Crystal record: Cs2NaFeBr6 (Fm-3m)

The starting structure is a calculated one from the Alexandria database (agm002347550).

Method
We optimised the atoms and lattice with plane-wave PBEsol in VASP, keeping the symmetry. For comparison we relaxed it with the hybrid HSE06 (VASP).

Computing times, on virtual CPUs of a shared Intel Xeon server
Method | k-points | One run
PBEsol (VASP) | 4×4×4 | not given
r2SCAN (Quantum ESPRESSO) | 4×4×4 | 12 min on 12 CPUs
mBEEF (VASP) | 4×4×4 | not given
M06-SX (VASP) | 2×2×2 | not given
HSE06 (VASP) | 2×2×2 | not given
One run is the wall time to compute the 10-atom cell from scratch, at fixed geometry with those k-points, plus any analysis of its bands, orbitals and charges, which differs between methods. Semilocal runs correct the energies, forces and stresses of M06-SX (VASP) and HSE06 (VASP) for a coarse k-mesh, and a single run's time leaves them out.

The formation energy's elemental references include the Br2 molecule. The HSE06 k-mesh is coarse, which can put its gap about 0.05 eV off. Bulk Cs2NaFeBr6 was computed with parallel spins. At its relaxed geometry under PBEsol, one antiparallel start ends about 20 meV per magnetic atom lower, so the moment, gap and stability given are not the ground state's.

Structure
data_Cs2NaFeBr6
_symmetry_space_group_name_H-M 'Fm-3m'
_symmetry_Int_Tables_number 225
_cell_length_a 10.82
_cell_length_b 10.82
_cell_length_c 10.82
_cell_angle_alpha 90
_cell_angle_beta 90
_cell_angle_gamma 90
loop_
_atom_site_label
_atom_site_fract_x
_atom_site_fract_y
_atom_site_fract_z
Na1 0 0 0
Fe1 0 0 0.5
Br1 0 0 0.2661
Cs1 0.25 0.25 0.25

Properties
Band gap (eV): PBEsol gives 0.37, HSE06 gives 2.21
Formation energy (eV/atom): PBEsol gives −1.351, HSE06 gives −1.513
Spin moment per atom (μB): PBEsol gives 0.50, HSE06 gives 0.50
Volume per atom (Å³): PBEsol gives 31.67, HSE06 gives 33.50

In PBEsol the valence edge is mainly Br p and Fe d; the conduction edge is mainly Fe d. In Quantum ESPRESSO, PBEsol gives a band gap of 0.47 eV. The hybrid M06-SX in the program VASP disagrees on the band gap, giving 2.78 eV. PBEsol in the program GPAW has no result, as it failed a test of convergence. LDA in the program GPAW has no result, as it didn't converge within the allowed steps.

Stability
At 0 K, PBEsol finds no imaginary vibration at the zone centre, though PBEsol in the program Quantum ESPRESSO finds it unstable against strain.